Relaxed structures: RhSn2

In RhSn2, one Sn atom in 16 was replaced by Al, Sb or Bi. All runs used one cell of 24 atoms, in which the atoms and the lattice relaxed.

RhSn2 (Fm-3m), relaxed in AM05 (VASP):
{"group": "Fm-3m", "cell": {"a": 6.306}, "sites": [["Rh", "4a", 0, 0, 0], ["Sn", "8c", 0.25, 0.25, 0.25]]}

RhSn2 (Fm-3m), relaxed in r2SCAN+SOC (our DFT code):
{"group": "Fm-3m", "cell": {"a": 6.344}, "sites": [["Rh", "4a", 0, 0, 0], ["Sn", "8c", 0.25, 0.25, 0.25]]}

Al substituting for Sn in RhSn2 (Fm-3m), 1 in 16, relaxed in r2SCAN (our DFT code):
{"group": "F-43m", "cell": {"a": 12.637}, "sites": [["Al", "4a", 0, 0, 0], ["Rh", "16e", 0.1225, 0.1225, 0.1225], ["Rh", "16e", 0.124, 0.124, 0.624], ["Sn", "4b", 0, 0, 0.5], ["Sn", "4c", 0.25, 0.25, 0.25], ["Sn", "4d", 0.25, 0.25, 0.75], ["Sn", "24f", 0, 0, 0.2457], ["Sn", "24g", 0.0001, 0.25, 0.75]]}

Al substituting for Sn in RhSn2 (Fm-3m), 1 in 16, relaxed in PBEsol (our DFT code):
{"group": "F-43m", "cell": {"a": 12.586}, "sites": [["Al", "4a", 0, 0, 0], ["Rh", "16e", 0.1225, 0.1225, 0.1225], ["Rh", "16e", 0.124, 0.124, 0.624], ["Sn", "4b", 0, 0, 0.5], ["Sn", "4c", 0.25, 0.25, 0.25], ["Sn", "4d", 0.25, 0.25, 0.75], ["Sn", "24f", 0, 0, 0.246], ["Sn", "24g", 0.0001, 0.25, 0.75]]}

Al substituting for Sn in RhSn2 (Fm-3m), 1 in 16, relaxed in r2SCAN+SOC (our DFT code):
{"group": "F-43m", "cell": {"a": 12.634}, "sites": [["Al", "4a", 0, 0, 0], ["Rh", "16e", 0.1225, 0.1225, 0.1225], ["Rh", "16e", 0.124, 0.124, 0.624], ["Sn", "4b", 0, 0, 0.5], ["Sn", "4c", 0.25, 0.25, 0.25], ["Sn", "4d", 0.25, 0.25, 0.75], ["Sn", "24f", 0, 0, 0.2457], ["Sn", "24g", 0.0001, 0.25, 0.75]]}

Al substituting for Sn in RhSn2 (Fm-3m), 1 in 16, relaxed in HSE06 (our DFT code):
{"group": "F-43m", "cell": {"a": 12.589}, "sites": [["Al", "4a", 0, 0, 0], ["Rh", "16e", 0.1228, 0.1228, 0.1228], ["Rh", "16e", 0.1241, 0.1241, 0.6241], ["Sn", "4b", 0, 0, 0.5], ["Sn", "4c", 0.25, 0.25, 0.25], ["Sn", "4d", 0.25, 0.25, 0.75], ["Sn", "24f", 0, 0, 0.246], ["Sn", "24g", 0.0001, 0.25, 0.75]]}

Sb substituting for Sn in RhSn2 (Fm-3m), 1 in 16, relaxed in r2SCAN (our DFT code):
{"group": "F-43m", "cell": {"a": 12.699}, "sites": [["Rh", "16e", 0.1243, 0.1243, 0.1243], ["Rh", "16e", 0.1255, 0.1255, 0.6255], ["Sb", "4a", 0, 0, 0], ["Sn", "4b", 0, 0, 0.5], ["Sn", "4c", 0.25, 0.25, 0.25], ["Sn", "4d", 0.25, 0.25, 0.75], ["Sn", "24f", 0, 0, 0.252], ["Sn", "24g", 0.0001, 0.25, 0.25]]}

Sb substituting for Sn in RhSn2 (Fm-3m), 1 in 16, relaxed in PBEsol (our DFT code):
{"group": "F-43m", "cell": {"a": 12.643}, "sites": [["Rh", "16e", 0.1242, 0.1242, 0.1242], ["Rh", "16e", 0.1254, 0.1254, 0.6254], ["Sb", "4a", 0, 0, 0], ["Sn", "4b", 0, 0, 0.5], ["Sn", "4c", 0.25, 0.25, 0.25], ["Sn", "4d", 0.25, 0.25, 0.75], ["Sn", "24f", 0, 0, 0.2519], ["Sn", "24g", 0.0001, 0.25, 0.25]]}

Sb substituting for Sn in RhSn2 (Fm-3m), 1 in 16, relaxed in r2SCAN+SOC (our DFT code):
{"group": "F-43m", "cell": {"a": 12.696}, "sites": [["Rh", "16e", 0.1243, 0.1243, 0.1243], ["Rh", "16e", 0.1255, 0.1255, 0.6255], ["Sb", "4a", 0, 0, 0], ["Sn", "4b", 0, 0, 0.5], ["Sn", "4c", 0.25, 0.25, 0.25], ["Sn", "4d", 0.25, 0.25, 0.75], ["Sn", "24f", 0, 0, 0.252], ["Sn", "24g", 0.0001, 0.25, 0.25]]}

Sb substituting for Sn in RhSn2 (Fm-3m), 1 in 16, relaxed in HSE06 (our DFT code):
{"group": "F-43m", "cell": {"a": 12.647}, "sites": [["Rh", "16e", 0.1242, 0.1242, 0.1242], ["Rh", "16e", 0.1255, 0.1255, 0.6255], ["Sb", "4a", 0, 0, 0], ["Sn", "4b", 0, 0, 0.5], ["Sn", "4c", 0.25, 0.25, 0.25], ["Sn", "4d", 0.25, 0.25, 0.75], ["Sn", "24f", 0, 0, 0.2519], ["Sn", "24g", 0, 0.25, 0.25]]}

Bi substituting for Sn in RhSn2 (Fm-3m), 1 in 16, relaxed in r2SCAN (our DFT code):
{"group": "F-43m", "cell": {"a": 12.734}, "sites": [["Bi", "4a", 0, 0, 0], ["Rh", "16e", 0.1263, 0.1263, 0.6263], ["Rh", "16e", 0.1275, 0.1275, 0.1275], ["Sn", "4b", 0, 0, 0.5], ["Sn", "4c", 0.25, 0.25, 0.25], ["Sn", "4d", 0.25, 0.25, 0.75], ["Sn", "24f", 0, 0, 0.2531], ["Sn", "24g", 0, 0.25, 0.75]]}

Bi substituting for Sn in RhSn2 (Fm-3m), 1 in 16, relaxed in PBEsol (our DFT code):
{"group": "F-43m", "cell": {"a": 12.677}, "sites": [["Bi", "4a", 0, 0, 0], ["Rh", "16e", 0.1261, 0.1261, 0.6261], ["Rh", "16e", 0.1273, 0.1273, 0.1273], ["Sn", "4b", 0, 0, 0.5], ["Sn", "4c", 0.25, 0.25, 0.25], ["Sn", "4d", 0.25, 0.25, 0.75], ["Sn", "24f", 0, 0, 0.2529], ["Sn", "24g", 0.0001, 0.25, 0.75]]}

Bi substituting for Sn in RhSn2 (Fm-3m), 1 in 16, relaxed in AM05 (VASP):
{"group": "F-43m", "cell": {"a": 12.65}, "sites": [["Bi", "4a", 0, 0, 0], ["Rh", "16e", 0.1262, 0.1262, 0.6262], ["Rh", "16e", 0.1274, 0.1274, 0.1274], ["Sn", "4b", 0, 0, 0.5], ["Sn", "4c", 0.25, 0.25, 0.25], ["Sn", "4d", 0.25, 0.25, 0.75], ["Sn", "24f", 0, 0, 0.2529], ["Sn", "24g", 0.0001, 0.25, 0.75]]}

Bi substituting for Sn in RhSn2 (Fm-3m), 1 in 16, relaxed in r2SCAN+SOC (our DFT code):
{"group": "F-43m", "cell": {"a": 12.733}, "sites": [["Bi", "4a", 0, 0, 0], ["Rh", "16e", 0.1262, 0.1262, 0.6262], ["Rh", "16e", 0.1276, 0.1276, 0.1276], ["Sn", "4b", 0, 0, 0.5], ["Sn", "4c", 0.25, 0.25, 0.25], ["Sn", "4d", 0.25, 0.25, 0.75], ["Sn", "24f", 0, 0, 0.2533], ["Sn", "24g", 0, 0.25, 0.75]]}

Bi substituting for Sn in RhSn2 (Fm-3m), 1 in 16, relaxed in HSE06 (our DFT code):
{"group": "F-43m", "cell": {"a": 12.682}, "sites": [["Bi", "4a", 0, 0, 0], ["Rh", "16e", 0.1264, 0.1264, 0.6264], ["Rh", "16e", 0.1275, 0.1275, 0.1275], ["Sn", "4b", 0, 0, 0.5], ["Sn", "4c", 0.25, 0.25, 0.25], ["Sn", "4d", 0.25, 0.25, 0.75], ["Sn", "24f", 0, 0, 0.253], ["Sn", "24g", 0, 0.25, 0.75]]}
